Crystal record: TiPdSi (P4/nmm)

The starting structure is that of PdNiGe (P4/nmm), with Ni replaced by Si and Ge replaced by Ti.

The DFT code relaxed the cell in PBEsol, with the DFT code's soft PAW datasets, plane waves to 420 eV, Gaussian smearing of 0.1 eV. A copy was also relaxed with the machine-learned potential MACE-MPA-0.

Computing times, on virtual CPUs of a shared Intel Xeon (Granite Rapids) server
Method | k-points | One run
PBEsol | 11×11×5 | 36 s on 1 CPU
r2SCAN | 11×11×5 | 34 s on 1 CPU
MACE-MPA-0 | n/a | under 1 s on 1 CPU
One run is the wall time to compute the 6-atom cell from scratch, at fixed geometry with those k-points, plus any analysis of its bands, orbitals and charges, which differs between methods.

PBEsol: This metal's shear constants change too much with the k-mesh or smearing to give. The plasma energy is the unscreened one, from the bands' slopes on the Fermi surface, which was sampled on a fine grid of its own, and not on the k-mesh. It is not the plasmon's energy, which is shifted by transitions between bands. Among metals that have been measured, Drude fits to optical data mostly come within 10% of such values for simple and noble metals. They are up to about 40% lower for transition metals and their compounds, and lower still for strongly correlated ones. The mean over directions is a root mean square, and can be far from the value in any one direction: here the values in the basal plane and along c differ by a factor of up to 2.0. The product ρλ of resistivity and mean free path follows from the Fermi surface alone, which was sampled on a fine grid of its own, and not on the k-mesh. It assumes one mean free path λ for all electrons, and gives neither ρ nor λ by itself. The smaller it is, the less resistivity a thin film's or wire's surfaces add. As a guide to real films it is rough: among metals that have been measured, fits to resistivity against thickness match it for some, and are larger for most, at times tenfold. The mean over directions is a harmonic one, and can be far from the value in any one direction: here the values in the basal plane and along c differ by a factor of up to 3.0.

The crystal is tetragonal (P4/nmm). Its primitive cell in JSON:
{"lattice_angstrom": [[3.3693, 0.0, 0.0], [0.0, 3.3693, 0.0], [0.0, 0.0, 8.0302]], "species": ["Si", "Si", "Ti", "Ti", "Pd", "Pd"], "fractional": [[0.5, 0.5, 0.0], [0.0, 0.0, 0.0], [0.5, 0.0, 0.2557], [0.0, 0.5, 0.7443], [0.5, 0.0, 0.5946], [0.0, 0.5, 0.4054]]}

Method | Formation energy (eV/atom) | Volume per atom (Å³) | Drude plasma energy (mean over directions), in eV | Resistivity times mean free path, ρλ (mean over directions), in 10⁻¹⁶ Ω m²
PBEsol | −0.424 | 15.19 | 5.08 | 9.38
MACE-MPA-0 | −0.443 | 15.65 | n/a | n/a

It has no band gap in PBEsol.

At 0 K, PBEsol finds an imaginary vibration in a supercell of 108 atoms, which may only come from too few k-points.